Relaxed structures: Pb3SnI8

In Pb3SnI8, every Pb atom was replaced by Ca, Ge, Sr or Ba. Each began in the structure of Pb3SnI8, and the atoms and the lattice relaxed within its symmetry.

Pb3SnI8 (P3m1), relaxed in optB88-vdW (SIESTA):
{"group": "P3m1", "cell": {"a": 4.58, "c": 28.129}, "sites": [["I", "1a", 0, 0, 0.0675], ["I", "1a", 0, 0, 0.3191], ["I", "1a", 0, 0, 0.5697], ["I", "1a", 0, 0, 0.8172], ["I", "1b", "1/3", "2/3", 0.1814], ["I", "1b", "1/3", "2/3", 0.4319], ["I", "1c", "2/3", "1/3", 0.6834], ["I", "1c", "2/3", "1/3", 0.9297], ["Pb", "1b", "1/3", "2/3", 0.9986], ["Pb", "1c", "2/3", "1/3", 0.2502], ["Pb", "1c", "2/3", "1/3", 0.5008], ["Sn", "1b", "1/3", "2/3", 0.7503]]}

Ca3SnI8 (P3m1), relaxed in optB88-vdW (SIESTA):
{"group": "P3m1", "cell": {"a": 4.483, "c": 27.869}, "sites": [["Ca", "1b", "1/3", "2/3", 0.0013], ["Ca", "1c", "2/3", "1/3", 0.2502], ["Ca", "1c", "2/3", "1/3", 0.4981], ["I", "1a", 0, 0, 0.0654], ["I", "1a", 0, 0, 0.3143], ["I", "1a", 0, 0, 0.5622], ["I", "1a", 0, 0, 0.8197], ["I", "1b", "1/3", "2/3", 0.1862], ["I", "1b", "1/3", "2/3", 0.4341], ["I", "1c", "2/3", "1/3", 0.6809], ["I", "1c", "2/3", "1/3", 0.9373], ["Sn", "1b", "1/3", "2/3", 0.7503]]}

Ge3SnI8 (P3m1), relaxed in optB88-vdW (SIESTA):
{"group": "P3m1", "cell": {"a": 4.338, "c": 27.838}, "sites": [["Ge", "1b", "1/3", "2/3", 0.0037], ["Ge", "1c", "2/3", "1/3", 0.2502], ["Ge", "1c", "2/3", "1/3", 0.4958], ["I", "1a", 0, 0, 0.0675], ["I", "1a", 0, 0, 0.3141], ["I", "1a", 0, 0, 0.5596], ["I", "1a", 0, 0, 0.8225], ["I", "1b", "1/3", "2/3", 0.1865], ["I", "1b", "1/3", "2/3", 0.432], ["I", "1c", "2/3", "1/3", 0.6779], ["I", "1c", "2/3", "1/3", 0.9399], ["Sn", "1b", "1/3", "2/3", 0.7502]]}

Sr3SnI8 (P3m1), relaxed in optB88-vdW (SIESTA):
{"group": "P3m1", "cell": {"a": 4.698, "c": 27.625}, "sites": [["I", "1a", 0, 0, 0.065], ["I", "1a", 0, 0, 0.3173], ["I", "1a", 0, 0, 0.5688], ["I", "1a", 0, 0, 0.8158], ["I", "1b", "1/3", "2/3", 0.1831], ["I", "1b", "1/3", "2/3", 0.4346], ["I", "1c", "2/3", "1/3", 0.6846], ["I", "1c", "2/3", "1/3", 0.9308], ["Sn", "1b", "1/3", "2/3", 0.7502], ["Sr", "1b", "1/3", "2/3", 0.9979], ["Sr", "1c", "2/3", "1/3", 0.2502], ["Sr", "1c", "2/3", "1/3", 0.5017]]}

Ba3SnI8 (P3m1), unstable to distortion according to a learned potential, relaxed in optB88-vdW (SIESTA):
{"group": "P3m1", "cell": {"a": 4.975, "c": 26.806}, "sites": [["Ba", "1b", "1/3", "2/3", 0.9941], ["Ba", "1c", "2/3", "1/3", 0.25], ["Ba", "1c", "2/3", "1/3", 0.5065], ["I", "1a", 0, 0, 0.0644], ["I", "1a", 0, 0, 0.3205], ["I", "1a", 0, 0, 0.5766], ["I", "1a", 0, 0, 0.8111], ["I", "1b", "1/3", "2/3", 0.1795], ["I", "1b", "1/3", "2/3", 0.4358], ["I", "1c", "2/3", "1/3", 0.6883], ["I", "1c", "2/3", "1/3", 0.9235], ["Sn", "1b", "1/3", "2/3", 0.7497]]}

Ca3SnI8 (P3m1), held on the lattice of Pb3SnI8, relaxed in rev-vdW-DF2 (VASP):
{"group": "P3m1", "cell": {"a": 4.547, "c": 28.129}, "sites": [["Ca", "1b", "1/3", "2/3", 0.0006], ["Ca", "1c", "2/3", "1/3", 0.2503], ["Ca", "1c", "2/3", "1/3", 0.499], ["I", "1a", 0, 0, 0.0627], ["I", "1a", 0, 0, 0.3124], ["I", "1a", 0, 0, 0.5612], ["I", "1a", 0, 0, 0.8162], ["I", "1b", "1/3", "2/3", 0.1881], ["I", "1b", "1/3", "2/3", 0.4369], ["I", "1c", "2/3", "1/3", 0.6841], ["I", "1c", "2/3", "1/3", 0.9384], ["Sn", "1b", "1/3", "2/3", 0.7502]]}

Ca3SnI8 (P3m1), held on the lattice of Pb3SnI8, relaxed in optB88-vdW (SIESTA):
{"group": "P3m1", "cell": {"a": 4.579, "c": 28.127}, "sites": [["Ca", "1b", "1/3", "2/3", 0.0009], ["Ca", "1c", "2/3", "1/3", 0.2502], ["Ca", "1c", "2/3", "1/3", 0.4985], ["I", "1a", 0, 0, 0.0632], ["I", "1a", 0, 0, 0.3126], ["I", "1a", 0, 0, 0.5609], ["I", "1a", 0, 0, 0.8177], ["I", "1b", "1/3", "2/3", 0.1879], ["I", "1b", "1/3", "2/3", 0.4362], ["I", "1c", "2/3", "1/3", 0.683], ["I", "1c", "2/3", "1/3", 0.9385], ["Sn", "1b", "1/3", "2/3", 0.7503]]}
